Tetragonal Co2CuAl2 from first principles

Co2CuAl2 was derived from Ru2CuAl2 (I4mm; itself made from Ru2Al3 by substitution) by replacing Ru by Co.

The geometry is from r2SCAN (our DFT code, 500 eV cutoff) under symmetry constraints. Single-point runs followed with the hybrid HSE06 (our DFT code). Values from PBEsol (our DFT code) and the machine-learned potential PET-OMat-S follow a separate relaxation.

Computing times, on virtual CPUs of a shared AMD EPYC server
Method | k-points | One run
r2SCAN (our DFT code) | 13×13×13 | 83 s on 1 CPU
r2SCAN (VASP) | 13×13×13 | not given
PBEsol (our DFT code) | 13×13×13 | 61 s on 1 CPU
mTASK (VASP) | 13×13×13 | not given
r2SCAN+rVV10 (our DFT code) | 13×13×13 | 64 s on 1 CPU
HSE06 (our DFT code) | 12×12×12 | 68 s on 8 CPUs
PET-OMat-S | n/a | under 1 s on 1 CPU
One run is the wall time to compute the 5-atom cell from scratch, at fixed geometry with those k-points, plus any analysis of its bands, orbitals and charges, which differs between methods.

The properties listed below are for a state with no moment on Co. HSE06 tends to make a metal's bands too wide and its moments too large, so a GGA is often nearer to measurement. The density of states is a broadened average over interpolated bands, and can be 20% or more from the value at the Fermi level itself.

The crystal is tetragonal (I4mm). Its primitive cell in fractional coordinates:
a, b, c = 2.82, 2.82, 7.459 Å; α, β, γ = 100.9°, 79.1°, 90°
Al 0.0025 0.9975 0.9951
Al 0.8023 0.1977 0.3954
Cu 0.1985 0.8015 0.6029
Co 0.5963 0.4037 0.8074
Co 0.4004 0.5996 0.1992

At 0 K, PET-OMat-S finds no imaginary vibration in a supercell of 80 atoms.

Property | Method and value
Formation energy (eV/atom) | r2SCAN gives −0.300, PBEsol gives −0.375, PET-OMat-S gives −0.361
Volume per atom (Å³) | r2SCAN gives 11.43, PBEsol gives 11.40, PET-OMat-S gives 11.79
Bulk modulus (GPa) | PET-OMat-S gives 163
Density of states within 0.4 eV of E_F (states/eV per atom) | r2SCAN gives 0.50, HSE06 gives 0.25, PBEsol gives 0.61

It has no band gap in r2SCAN, and the states at the Fermi level are mainly Co d. It has none in HSE06 either.